Relaxed structures: Li2SiSe3

In Li2SiSe3, a fraction x of the Se atoms was replaced by S. Every composition used one cell of 12 atoms with 6 of these sites, and the atoms and the lattice relaxed.

Li2SiSe3 (Cc), relaxed in r2SCAN+D3(BJ) (GPAW):
{"group": "Cc", "cell": {"a": 6.749, "b": 12.466, "c": 6.556, "beta": 103.2}, "sites": [["Li", "4a", 0.0128, 0.2533, 0.5079], ["Li", "4a", 0.4952, 0.4057, 0.4954], ["Se", "4a", 0.3683, 0.4188, 0.1025], ["Se", "4a", 0.3897, 0.2286, 0.6238], ["Se", "4a", 0.397, 0.0695, 0.1632], ["Si", "4a", 0.0316, 0.4183, 0.0278]]}

Li2SiSe3 (Cc), relaxed in LC-ωPBE (our DFT code):
{"group": "Cc", "cell": {"a": 6.772, "b": 12.444, "c": 6.514, "beta": 103.27}, "sites": [["Li", "4a", 0.0143, 0.2511, 0.5065], ["Li", "4a", 0.492, 0.4051, 0.4967], ["Se", "4a", 0.3647, 0.4194, 0.1033], ["Se", "4a", 0.3907, 0.226, 0.6218], ["Se", "4a", 0.4009, 0.0686, 0.1649], ["Si", "4a", 0.0319, 0.4199, 0.0274]]}

Li2SiSe2S (Cc), relaxed in PBEsol (our DFT code):
{"group": "Cc", "cell": {"a": 6.676, "b": 12.176, "c": 6.478, "beta": 103.74}, "sites": [["Li", "4a", 0.0258, 0.2524, 0.4924], ["Li", "4a", 0.4867, 0.3996, 0.5079], ["S", "4a", 0.389, 0.224, 0.6225], ["Se", "4a", 0.3703, 0.4161, 0.1098], ["Se", "4a", 0.3944, 0.0727, 0.1589], ["Si", "4a", 0.0284, 0.4152, 0.0291]]}

Li2SiSe2S (Cc), relaxed in r2SCAN (our DFT code):
{"group": "Cc", "cell": {"a": 6.748, "b": 12.202, "c": 6.535, "beta": 104.3}, "sites": [["Li", "4a", 0.0252, 0.2511, 0.4918], ["Li", "4a", 0.4882, 0.4009, 0.5081], ["S", "4a", 0.3906, 0.2237, 0.62], ["Se", "4a", 0.3663, 0.4159, 0.1114], ["Se", "4a", 0.3965, 0.0721, 0.16], ["Si", "4a", 0.0278, 0.4151, 0.0294]]}

Li2SiSeS2 (Cc), relaxed in PBEsol (our DFT code):
{"group": "Cc", "cell": {"a": 6.565, "b": 11.904, "c": 6.441, "beta": 104.29}, "sites": [["Li", "4a", 0.023, 0.2421, 0.4988], ["Li", "4a", 0.4799, 0.4074, 0.4937], ["S", "4a", 0.3627, 0.4191, 0.1114], ["S", "4a", 0.3962, 0.2282, 0.6247], ["Se", "4a", 0.397, 0.0747, 0.1598], ["Si", "4a", 0.0358, 0.4147, 0.0322]]}

Li2SiSeS2 (Cc), relaxed in r2SCAN (our DFT code):
{"group": "Cc", "cell": {"a": 6.619, "b": 11.951, "c": 6.485, "beta": 104.64}, "sites": [["Li", "4a", 0.0222, 0.2418, 0.4978], ["Li", "4a", 0.4811, 0.4082, 0.495], ["S", "4a", 0.3597, 0.4187, 0.1123], ["S", "4a", 0.3968, 0.2276, 0.6223], ["Se", "4a", 0.3991, 0.0737, 0.1609], ["Si", "4a", 0.0357, 0.4145, 0.0323]]}

Li2SiSeS2 (Cc), relaxed in r2SCAN+D3(BJ) (GPAW):
{"group": "Cc", "cell": {"a": 6.561, "b": 11.88, "c": 6.443, "beta": 104.63}, "sites": [["Li", "4a", 0.0215, 0.2425, 0.4988], ["Li", "4a", 0.4829, 0.4079, 0.4954], ["S", "4a", 0.3618, 0.4188, 0.1123], ["S", "4a", 0.3959, 0.2284, 0.6234], ["Se", "4a", 0.3972, 0.0745, 0.1589], ["Si", "4a", 0.0352, 0.4144, 0.0318]]}

Li2SiSeS2 (Cc), relaxed in LC-ωPBE (our DFT code):
{"group": "Cc", "cell": {"a": 6.574, "b": 11.865, "c": 6.409, "beta": 104.56}, "sites": [["Li", "4a", 0.0226, 0.2409, 0.498], ["Li", "4a", 0.4806, 0.4073, 0.4956], ["S", "4a", 0.3588, 0.4193, 0.1119], ["S", "4a", 0.397, 0.2264, 0.6221], ["Se", "4a", 0.4003, 0.0734, 0.1613], ["Si", "4a", 0.0354, 0.4157, 0.0317]]}

Li4Si2SeS5 (P1), relaxed in PBEsol (our DFT code):
12
Lattice="3.2484 -5.9388 0.1015 3.2439 5.9391 0.196 -1.7796 0.0485 6.0604" pbc="T T T"
Li 3.256 -4.828 0.12
Se 3.342 -0.844 2.244
S 0.199 0.993 2.423
S 3.268 2.733 2.497
Si 2.184 1.033 3.027
Li 2.23 -3.015 3.153
Li 2.487 4.859 3.264
S 2.371 0.868 5.231
S -0.704 -0.903 5.447
S 2.377 -2.642 5.476
Si 1.305 -0.923 5.978
Li 1.373 3.017 6.193

Li4Si2SeS5 (P1), relaxed in r2SCAN (our DFT code):
12
Lattice="3.2791 -5.9576 0.0954 3.2712 5.956 0.183 -1.8152 0.0453 6.0989" pbc="T T T"
Li 3.294 -4.853 0.11
Se 3.351 -0.84 2.238
S 0.215 0.997 2.431
S 3.28 2.729 2.516
Si 2.195 1.034 3.038
Li 2.243 -3.033 3.169
Li 2.486 4.88 3.26
S 2.365 0.858 5.246
S 2.372 -2.647 5.509
S -0.703 -0.914 5.469
Si 1.301 -0.931 6.004
Li 1.36 3.035 6.234

Li2SiS3 (Cc), relaxed in r2SCAN+D3(BJ) (GPAW):
{"group": "Cc", "cell": {"a": 6.422, "b": 11.837, "c": 6.192, "beta": 103.47}, "sites": [["Li", "4a", 0.0112, 0.2519, 0.5066], ["Li", "4a", 0.4988, 0.4066, 0.5], ["S", "4a", 0.3623, 0.4189, 0.1044], ["S", "4a", 0.3901, 0.2266, 0.6182], ["S", "4a", 0.401, 0.0672, 0.1644], ["Si", "4a", 0.0313, 0.418, 0.0271]]}

Li2SiS3 (Cc), relaxed in LC-ωPBE (our DFT code):
{"group": "Cc", "cell": {"a": 6.443, "b": 11.82, "c": 6.168, "beta": 103.53}, "sites": [["Li", "4a", 0.0129, 0.2499, 0.5054], ["Li", "4a", 0.4954, 0.4061, 0.5003], ["S", "4a", 0.3592, 0.4194, 0.1048], ["S", "4a", 0.3914, 0.2247, 0.6171], ["S", "4a", 0.4041, 0.0665, 0.1661], ["Si", "4a", 0.0316, 0.4192, 0.027]]}
